Crystal record: Mg6Hf2ZrIn3 (C2/m)

This crystal was modelled from Mg2HfIn (P4/mmm) by replacing 33.3% of the Hf by Zr in an ordered pattern.

Method
Our DFT code relaxed the cell in r2SCAN, with our DFT code's soft PAW datasets, plane waves to 500 eV, Gaussian smearing of 0.1 eV. A copy was also relaxed with the hybrid HSE06 (our DFT code), PBEsol (our DFT code) and the machine-learned potential SevenNet-0.

Computing times, on virtual CPUs of a shared Intel Xeon server
Method | k-points | One run
r2SCAN (our DFT code) | 6×6×4 | 3.9 min on 1 CPU
PBEsol (our DFT code) | 6×6×4 | 2.3 min on 1 CPU
r2SCAN+SOC (our DFT code) | 6×6×4 | 2.3 min on 4 CPUs
OFR2 (VASP) | 6×6×4 | not given
HSE06 (our DFT code) | 6×6×4 | 1.9 min on 8 CPUs
HSE12s (our DFT code) | 6×6×4 | 2.1 min on 8 CPUs
SevenNet-0 | n/a | under 1 s on 1 CPU
One run is the wall time to compute the 12-atom cell from scratch, at fixed geometry with those k-points, plus any analysis of its bands, orbitals and charges, which differs between methods.

HSE06 tends to make a metal's bands too wide and its moments too large, so a GGA is often nearer to measurement. The density of states is a broadened average over interpolated bands, and can be 20% or more from the value at the Fermi level itself.

Structure
The crystal is monoclinic, C2/m (No. 12), with a = 10.900 Å, b = 6.126 Å, c = 7.604 Å, β = 92.1°. Its sites are Mg 4e (1/4, 1/4, 0), 8j (0.0835, 0.250, 0.666); In 4i (0.1672, 0, 0.335), 2b (0, 1/2, 0); Zr 2a (0, 0, 0); Hf 4i (0.6664, 0, 0.333).

Stability
At 0 K, r2SCAN finds no imaginary vibration at the zone centre.

Properties
Property | r2SCAN | HSE06 | PBEsol | SevenNet-0
Formation energy (eV/atom) | −0.179 | −0.166 | −0.153 | −0.059
Volume per atom (Å³) | 21.14 | 21.21 | 20.73 | 21.52
Bulk modulus (GPa) | n/a | n/a | 73 | 68
Density of states within 0.4 eV of E_F (states/eV per atom) | 0.41 | 0.36 | 0.45 | n/a
Shear modulus (GPa) | n/a | n/a | 47 | 18
Debye temperature from elasticity (K) | n/a | n/a | 328 | 211

It has no band gap in r2SCAN, and the states at the Fermi level are mainly Hf d and Zr d. It has none in HSE06 or HSE12s either.